Ti2MnPd20C6 (Fm-3m)

The starting structure is that of Ti3Ni20B6 (Fm-3m), with the Ti on one of its sites replaced by Mn, Ni replaced by Pd, and B replaced by C.

VASP relaxed the atoms and the lattice in PBE, with PBE PAW potentials (C, Ti_pv, Mn_pv, Pd), a 520 eV cutoff, Gaussian smearing of 0.1 eV and 4×4×4 k-points along the computed cell's own vectors. The spins are collinear and spin–orbit coupling is left out, so no moment has an orbital part. An atom's moment is the part within a sphere round it, so the atoms' moments needn't add up to the cell's. In a test, such moments on V to Ni lay typically 0.2 to 0.4 μB from measured ordered moments.

Computing times, on virtual CPUs of a shared Intel Xeon server
Method | k-points | Work | Runs | Total CPU time
PBE (VASP) | 4×4×4 | 1 cell of 29 atoms, relaxed | 2 | 63 min
A total includes any relaxation, mostly from another method's geometry, and further runs for band edges, spin states, other properties or references, whose cells and meshes can differ.

A machine-learned potential finds that the relaxed structure, once disturbed, distorts and gains about 83 meV per atom or more. The PBE formation energy is against the pure elements, each relaxed by the same method, and has no fitted corrections. In a test on known compounds, such values lay typically 0.05 eV per atom from measured enthalpies, and over 0.18 in one case of ten.

Net spin moment of the 29-atom cell: PBE gives 4.27 μB
Formation energy: PBE gives 0.231 eV/atom
Volume: PBE gives 13.20 Å³ per atom

In PBE the state given has parallel spins, and no gap or one of under 0.1 eV. Its spins started with sizes of 4 μB on Mn. The crystal was relaxed from a start with parallel spins. No other order was tried, so the true one is left open. The relaxation kept the symmetry of the atoms and their starting spins. Any distortions of under 0.02 Å were then averaged out.

As the formation energy is positive, the crystal is unstable against its elements in this method.

The crystal is cubic (Fm-3m). Its 29-atom cell in POSCAR format:
Ti2MnPd20C6
1.0
0 5.7628 5.7628
5.7628 0 5.7628
5.7628 5.7628 0
C Ti Mn Pd
6 2 1 20
Direct
0.7413 0.7413 0.2587
0.2587 0.7413 0.2587
0.7413 0.2587 0.2587
0.2587 0.2587 0.7413
0.7413 0.2587 0.7413
0.2587 0.7413 0.7413
0.75 0.75 0.75
0.25 0.25 0.25
0 0 0
0.6192 0.6192 0.1423
0.6192 0.1423 0.6192
0.1423 0.6192 0.6192
0.6192 0.6192 0.6192
0.3808 0.3808 0.8577
0.3808 0.8577 0.3808
0.8577 0.3808 0.3808
0.3808 0.3808 0.3808
0 0 0.3375
0.6625 0 0.3375
0 0.6625 0.3375
0.6625 0.3375 0
0 0.3375 0
0 0.3375 0.6625
0.3375 0.6625 0
0.3375 0 0.6625
0.3375 0 0
0 0 0.6625
0 0.6625 0
0.6625 0 0

Spin moments in μB, in the same order of atoms:
PBE: 0.00 0.00 0.00 0.00 0.00 0.00 −0.08 −0.08 3.91 0.01 0.01 0.01 0.01 0.01 0.01 0.01 0.01 0.03 0.03 0.03 0.03 0.03 0.03 0.03 0.03 0.03 0.03 0.03 0.03